Relaxed structures: CaInCl3

In CaInCl3, every Cl atom was replaced by Br or I. Each began in the structure of CaInCl3, and the atoms and the lattice relaxed within its symmetry.

CaInCl3 (R3m), unstable to distortion according to a learned potential, relaxed in PBEsol (our DFT code):
{"group": "R3m", "cell": {"a": 7.485, "c": 9.502}, "sites": [["Ca", "3a", 0, 0, 0.9992], ["Cl", "9b", 0.1754, 0.3507, 0.8529], ["In", "3a", 0, 0, 0.4115]]}

CaInCl3 (R3m), unstable to distortion according to a learned potential, relaxed in r2SCAN (our DFT code):
{"group": "R3m", "cell": {"a": 7.591, "c": 9.514}, "sites": [["Ca", "3a", 0, 0, 0.9978], ["Cl", "9b", 0.1756, 0.3512, 0.8527], ["In", "3a", 0, 0, 0.4134]]}

CaInCl3 (R3m), unstable to distortion according to a learned potential, relaxed in AM05 (VASP):
{"group": "R3m", "cell": {"a": 7.577, "c": 9.628}, "sites": [["Ca", "3a", 0, 0, 0.0003], ["Cl", "9b", 0.1753, 0.3506, 0.8539], ["In", "3a", 0, 0, 0.4076]]}

CaInBr3 (R3m), unstable to distortion according to a learned potential, relaxed in PBEsol (our DFT code):
{"group": "R3m", "cell": {"a": 7.873, "c": 10.114}, "sites": [["Br", "9b", 0.1736, 0.3473, 0.8538], ["Ca", "3a", 0, 0, 0.0042], ["In", "3a", 0, 0, 0.4037]]}

CaInBr3 (R3m), unstable to distortion according to a learned potential, relaxed in r2SCAN (our DFT code):
{"group": "R3m", "cell": {"a": 7.999, "c": 10.135}, "sites": [["Br", "9b", 0.1739, 0.3478, 0.8536], ["Ca", "3a", 0, 0, 0.0028], ["In", "3a", 0, 0, 0.4057]]}

CaInI3 (R3m), unstable to distortion according to a learned potential, relaxed in PBEsol (our DFT code):
{"group": "R3m", "cell": {"a": 8.469, "c": 10.997}, "sites": [["Ca", "3a", 0, 0, 0.0108], ["I", "9b", 0.1717, 0.3433, 0.8555], ["In", "3a", 0, 0, 0.3923]]}

CaInI3 (R3m), unstable to distortion according to a learned potential, relaxed in r2SCAN (our DFT code):
{"group": "R3m", "cell": {"a": 8.638, "c": 11.072}, "sites": [["Ca", "3a", 0, 0, 0.0095], ["I", "9b", 0.172, 0.3439, 0.8555], ["In", "3a", 0, 0, 0.3932]]}

CaInI3 (R3m), unstable to distortion according to a learned potential, relaxed in AM05 (VASP):
{"group": "R3m", "cell": {"a": 8.605, "c": 11.139}, "sites": [["Ca", "3a", 0, 0, 0.0109], ["I", "9b", 0.1722, 0.3444, 0.8566], ["In", "3a", 0, 0, 0.3886]]}

CaInBr3 (R3m), held on the lattice of CaInCl3, relaxed in HSE06 (our DFT code):
{"group": "R3m", "cell": {"a": 7.626, "c": 9.618}, "sites": [["Br", "9b", 0.173, 0.346, 0.8471], ["Ca", "3a", 0, 0, 0.9982], ["In", "3a", 0, 0, 0.43]]}

CaInBr3 (R3m), held on the lattice of CaInCl3, relaxed in PBEsol (our DFT code):
{"group": "R3m", "cell": {"a": 7.485, "c": 9.502}, "sites": [["Br", "9b", 0.1732, 0.3464, 0.8474], ["Ca", "3a", 0, 0, 0.9981], ["In", "3a", 0, 0, 0.4291]]}

CaInBr3 (R3m), held on the lattice of CaInCl3, relaxed in r2SCAN (our DFT code):
{"group": "R3m", "cell": {"a": 7.59, "c": 9.513}, "sites": [["Br", "9b", 0.1731, 0.3461, 0.8469], ["Ca", "3a", 0, 0, 0.9975], ["In", "3a", 0, 0, 0.4312]]}
